Relaxed structures: ZrPtSe2Te2

In ZrPtSe2Te2, one Pt atom in 4 was replaced by V, Cr or Bi. All runs used one cell of 24 atoms, in which the atoms and the lattice relaxed.

ZrPtSe2Te2 (P-3m1), relaxed in r2SCAN+rVV10:
{"group": "P-3m1", "cell": {"a": 3.89, "c": 12.06}, "sites": [["Pt", "1a", 0, 0, 0], ["Se", "2d", "1/3", "2/3", 0.6271], ["Te", "2d", "1/3", "2/3", 0.1191], ["Zr", "1b", 0, 0, 0.5]]}

V substituting for Pt in ZrPtSe2Te2 (P-3m1), 1 in 4, spin-polarized, relaxed in r2SCAN+rVV10:
24
Lattice="3.8482 -6.592 -0.025 3.8482 6.592 0.025 0 0.0432 12.4606" pbc="T T T"
V 3.845 -6.294 0.001
Pt 1.889 3.199 0.024
Pt 5.802 3.199 0.024
Te 1.912 -1.125 1.442
Te 5.779 -1.125 1.442
Te 3.845 2.114 1.464
Te 3.845 -4.352 1.715
Se 3.845 -2.141 4.68
Se 1.926 1.121 4.671
Se 5.765 1.121 4.671
Se 3.845 4.431 4.669
Zr 3.845 -6.562 6.201
Zr 1.924 -3.262 6.202
Zr 5.767 -3.262 6.202
Zr 3.845 0.038 6.258
Se 3.845 -4.364 7.763
Se 1.913 -1.072 7.795
Se 5.778 -1.072 7.795
Se 3.845 2.251 7.779
Te 1.964 1.097 10.834
Te 5.727 1.097 10.834
Te 3.845 -2.234 10.966
Te 3.845 4.457 11.118
Pt 3.845 -0.007 12.392

V substituting for Pt in ZrPtSe2Te2 (P-3m1), 1 in 4, spin-polarized, relaxed in rVV10:
24
Lattice="3.9028 -6.6862 -0.0315 3.9028 6.6862 0.0315 0 0.0565 12.3341" pbc="T T T"
V 3.9 -6.358 -0.009
Pt 1.913 3.245 0.024
Pt 5.887 3.245 0.024
Te 1.913 -1.13 1.457
Te 5.887 -1.13 1.457
Te 3.9 2.147 1.508
Te 3.9 -4.444 1.747
Se 3.9 -2.159 4.594
Se 1.957 1.14 4.588
Se 5.843 1.14 4.588
Se 3.9 4.501 4.581
Zr 1.952 -3.304 6.132
Zr 5.848 -3.304 6.132
Zr 3.9 0.045 6.206
Zr 7.803 0.032 6.162
Se 3.9 -4.424 7.718
Se 3.9 2.292 7.742
Se 1.937 -1.088 7.759
Se 5.862 -1.088 7.759
Te 1.963 1.112 10.682
Te 5.837 1.112 10.682
Te 3.9 -2.246 10.792
Te 3.9 4.555 10.974
Pt 3.9 0.008 12.266

Cr substituting for Pt in ZrPtSe2Te2 (P-3m1), 1 in 4, spin-polarized, relaxed in r2SCAN+rVV10:
{"group": "P-3m1", "cell": {"a": 7.691, "c": 12.342}, "sites": [["Cr", "1a", 0, 0, 0], ["Pt", "3e", 0, 0.5, 0], ["Se", "2d", "1/3", "2/3", 0.6242], ["Se", "6i", 0.1664, 0.3328, 0.374], ["Te", "2d", "1/3", "2/3", 0.1177], ["Te", "6i", 0.1676, 0.3352, 0.877], ["Zr", "1b", 0, 0, 0.5], ["Zr", "3f", 0, 0.5, 0.5]]}

Cr substituting for Pt in ZrPtSe2Te2 (P-3m1), 1 in 4, spin-polarized, relaxed in rVV10:
{"group": "P-3m1", "cell": {"a": 7.798, "c": 12.246}, "sites": [["Cr", "1a", 0, 0, 0], ["Pt", "3e", 0, 0.5, 0], ["Se", "2d", "1/3", "2/3", 0.627], ["Se", "6i", 0.1664, 0.3328, 0.3709], ["Te", "2d", "1/3", "2/3", 0.1223], ["Te", "6i", 0.1658, 0.3315, 0.8738], ["Zr", "1b", 0, 0, 0.5], ["Zr", "3f", 0, 0.5, 0.5]]}

Bi substituting for Pt in ZrPtSe2Te2 (P-3m1), 1 in 4, relaxed in r2SCAN+rVV10:
{"group": "P-3m1", "cell": {"a": 7.807, "c": 12.587}, "sites": [["Bi", "1a", 0, 0, 0], ["Pt", "3e", 0, 0.5, 0], ["Se", "2d", "1/3", "2/3", 0.6183], ["Se", "6i", 0.1663, 0.3326, 0.3782], ["Te", "2d", "1/3", "2/3", 0.1148], ["Te", "6i", 0.1837, 0.3675, 0.8715], ["Zr", "1b", 0, 0, 0.5], ["Zr", "3f", 0, 0.5, 0.5]]}

Bi substituting for Pt in ZrPtSe2Te2 (P-3m1), 1 in 4, relaxed in rVV10:
{"group": "P-3m1", "cell": {"a": 7.916, "c": 12.523}, "sites": [["Bi", "1a", 0, 0, 0], ["Pt", "3e", 0, 0.5, 0], ["Se", "2d", "1/3", "2/3", 0.6197], ["Se", "6i", 0.1661, 0.3323, 0.3755], ["Te", "2d", "1/3", "2/3", 0.1188], ["Te", "6i", 0.1836, 0.3673, 0.8668], ["Zr", "1b", 0, 0, 0.5], ["Zr", "3f", 0, 0.5, 0.5]]}
